Relaxed structures: Ta2WCo5

In Ta2WCo5, a fraction x of the W atoms was replaced by Mo. Every composition used one cell of 16 atoms with 2 of these sites, and the atoms and the lattice relaxed.

Ta2WCo5 (Pmmm), relaxed in MS-B86bl (VASP):
{"group": "Pmmm", "cell": {"a": 3.62, "b": 3.651, "c": 7.554}, "sites": [["Co", "1b", 0.5, 0, 0], ["Co", "1d", 0.5, 0, 0.5], ["Co", "1g", 0, 0.5, 0.5], ["Co", "2t", 0.5, 0.5, 0.2605], ["Ta", "2q", 0, 0, 0.2671], ["W", "1e", 0, 0.5, 0]]}

Ta4MoWCo10 (Fmmm), relaxed in PBEsol (VASP):
{"group": "Fmmm", "cell": {"a": 7.202, "b": 7.271, "c": 15.105}, "sites": [["Co", "8e", 0.25, 0.25, 0], ["Co", "8f", 0.25, 0.25, 0.25], ["Co", "8i", 0, 0, 0.2505], ["Co", "16n", 0.2473, 0, 0.3694], ["Mo", "4a", 0, 0, 0], ["Ta", "16m", 0, 0.2465, 0.1337], ["W", "4b", 0, 0, 0.5]]}

Ta4MoWCo10 (Fmmm), relaxed in MS-B86bl (VASP):
{"group": "Fmmm", "cell": {"a": 7.245, "b": 7.293, "c": 15.097}, "sites": [["Co", "8e", 0.25, 0.25, 0], ["Co", "8f", 0.25, 0.25, 0.25], ["Co", "8i", 0, 0, 0.2503], ["Co", "16n", 0.2479, 0, 0.3693], ["Mo", "4a", 0, 0, 0], ["Ta", "16m", 0, 0.2475, 0.1331], ["W", "4b", 0, 0, 0.5]]}

Ta2MoCo5 (Pmmm), relaxed in r2SCAN (VASP):
{"group": "Pmmm", "cell": {"a": 3.63, "b": 3.637, "c": 7.574}, "sites": [["Co", "1b", 0.5, 0, 0], ["Co", "1d", 0.5, 0, 0.5], ["Co", "1g", 0, 0.5, 0.5], ["Co", "2t", 0.5, 0.5, 0.2627], ["Mo", "1e", 0, 0.5, 0], ["Ta", "2q", 0, 0, 0.2661]]}

Ta2MoCo5 (Pmmm), relaxed in PBEsol (VASP):
{"group": "Pmmm", "cell": {"a": 3.608, "b": 3.625, "c": 7.538}, "sites": [["Co", "1b", 0.5, 0, 0], ["Co", "1d", 0.5, 0, 0.5], ["Co", "1g", 0, 0.5, 0.5], ["Co", "2t", 0.5, 0.5, 0.2621], ["Mo", "1e", 0, 0.5, 0], ["Ta", "2q", 0, 0, 0.2662]]}

Ta2MoCo5 (Pmmm), relaxed in MS-B86bl (VASP):
{"group": "Pmmm", "cell": {"a": 3.629, "b": 3.639, "c": 7.538}, "sites": [["Co", "1b", 0.5, 0, 0], ["Co", "1d", 0.5, 0, 0.5], ["Co", "1g", 0, 0.5, 0.5], ["Co", "2t", 0.5, 0.5, 0.2624], ["Mo", "1e", 0, 0.5, 0], ["Ta", "2q", 0, 0, 0.2651]]}
